W2MoSi2C5 (P3m1)

W2MoSi2C5 was modelled from W2TiSi2C5 (P3m1; itself made from SiC by substitution) by replacing Ti by Hf, then replacing Hf by Mo.

Method
Our DFT code relaxed the cell in r2SCAN, with our DFT code's soft PAW datasets, plane waves to 500 eV, Gaussian smearing of 0.1 eV. A copy was also relaxed with the hybrid HSE06 (our DFT code) and PBEsol (our DFT code).

Computing times, on virtual CPUs of a shared Intel Xeon server
Method | k-points | One run
r2SCAN (our DFT code) | 12×12×2 | 89 s on 1 CPU
PBEsol (our DFT code) | 12×12×2 | 53 s on 1 CPU
rSCAN (VASP) | 12×12×2 | not given
HSE06 (our DFT code) | 11×11×2 | 2.9 min on 6 CPUs
HSE12 (our DFT code) | 11×11×2 | 2.6 min on 8 CPUs
PBEsol+DMFT (w2dynamics) | 14×14×4 | not given
One run is the wall time to compute the 10-atom cell from scratch, at fixed geometry with those k-points, plus any analysis of its bands, orbitals and charges, which differs between methods. DMFT's k-points and times are for primitive cells, which can have fewer atoms, and one run covers its bands and all the iterations of its loop.

A machine-learned potential finds that this structure, once disturbed, distorts and gains at least 116 meV per atom. The formation energy's elemental references include diamond-cubic C. HSE06 tends to make a metal's bands too wide and its moments too large, so a GGA is often nearer to measurement. The density of states is a broadened average over interpolated bands, and can be 20% or more from the value at the Fermi level itself.

Structure
The crystal is trigonal (P3m1). Its primitive cell in POSCAR format:
W2MoSi2C5
1.0
3.112 0 0
-1.556 2.6951 0
0 0 14.0867
C Si Mo W
5 2 1 2
Direct
0.3333 0.6667 0.9571
0 0 0.3428
0.6667 0.3333 0.1348
0.3333 0.6667 0.561
0.6667 0.3333 0.7393
0.6667 0.3333 0.9979
0.6667 0.3333 0.6
0 0 0.201
0.3333 0.6667 0.4099
0.3333 0.6667 0.8062

Properties
Property | r2SCAN | HSE06 | PBEsol
Formation energy (eV/atom) | 0.269 | 0.386 | 0.326
Volume per atom (Å³) | 11.81 | 11.69 | 11.68
Density of states at E_F (states/eV per atom) | 0.38 | 0.30 | 0.40
Highest phonon at Γ (cm⁻¹) | 778 | n/a | 774

It has no band gap in r2SCAN, and the states at the Fermi level are mainly W d and Mo d. It has none in HSE06 or HSE12 either. Dynamical mean-field theory (PBEsol+DMFT in w2dynamics; U = 3.2 eV and J = 0.53 eV on Mo d) describes the paramagnet at 600 K. Such results depend on U and J. The paramagnet is a Fermi liquid. It has a mass enhancement of 1.1 and no large unscreened d moment.

Stability
At 0 K, r2SCAN finds no imaginary vibration at the zone centre, though the machine-learned potential SevenNet-l3i5 finds a vibration that is very soft or unstable. In r2SCAN it is unstable against its elements.